Computed properties of Cs2AgSiBr5Cl (I4mm)

This crystal was modelled from Cs2AgPbCl6 (I4/m) by replacing 83.3% of the Cl by Br in an ordered pattern, then replacing Pb by Si.

How was it computed?
r2SCAN: meta-GGA DFT (our DFT code), gave the structure
HSE06: hybrid DFT (our DFT code), relaxed for itself
PBEsol: plane-wave DFT (our DFT code), relaxed for itself

Computing times, on virtual CPUs of a shared AMD EPYC server
Method | k-points | One run
r2SCAN (our DFT code) | 6×6×6 | 96 s on 1 CPU
PBEsol (our DFT code) | 6×6×6 | 70 s on 1 CPU
LAK (VASP) | 6×6×6 | not given
OFR2 (VASP) | 6×6×6 | not given
HSE03 (our DFT code) | 6×6×6 | 61 s on 8 CPUs
HSE06 (our DFT code) | 6×6×6 | 66 s on 8 CPUs
One run is the wall time to compute the 10-atom cell from scratch, at fixed geometry with those k-points, plus any analysis of its bands, orbitals and charges, which differs between methods.

A machine-learned potential finds that this structure, once disturbed, distorts and gains at least 9 meV per atom. The formation energy's elemental references include the Br2 molecule. HSE06 tends to make a metal's bands too wide and its moments too large, so a GGA is often nearer to measurement. The density of states is a broadened average over interpolated bands, and can be 20% or more from the value at the Fermi level itself. A review of the runs doubts the density of states, bulk modulus and volume per atom from HSE06 (our DFT code) and HSE03 (our DFT code), as this method may have relaxed the cell to another structure than the given one.

What does the calculation predict?
Property | Method and value
Formation energy (eV/atom) | r2SCAN gives −1.313, HSE06 gives −1.176, PBEsol gives −1.204
Volume per atom (Å³) | r2SCAN gives 30.83, HSE06 gives 32.34, PBEsol gives 29.37
Bulk modulus (GPa) | r2SCAN gives 26, HSE06 gives 14, PBEsol gives 30
Density of states at E_F (states/eV per atom) | r2SCAN gives 0.14, HSE06 gives 0.16, PBEsol gives 0.12

It has no band gap in r2SCAN, and the states at the Fermi level are mainly Br p and Si s. It has none in HSE03 or HSE06 either.

What is known of its stability?
At 0 K, PBEsol finds no imaginary vibration at the zone centre, though the machine-learned potential PET-OMAD-S finds it unstable, with imaginary vibration in a supercell of 80 atoms (down to 73i cm⁻¹).

Where are the atoms?
The crystal is tetragonal (I4mm). Its primitive cell in fractional coordinates:
a, b, c = 7.568, 7.568, 7.568 Å; α, β, γ = 119.6°, 119.6°, 90.7°
Br 0.2608 0.2608 0
Br 0.2627 0.2627 0.5217
Br 0.741 0.741 0.4783
Br 0.2627 0.741 0
Br 0.741 0.2627 0
Cl 0.7265 0.7265 0
Ag 0.9963 0.9963 0
Cs 0.7512 0.2512 0.5
Cs 0.2512 0.7512 0.5
Si 0.5066 0.5066 0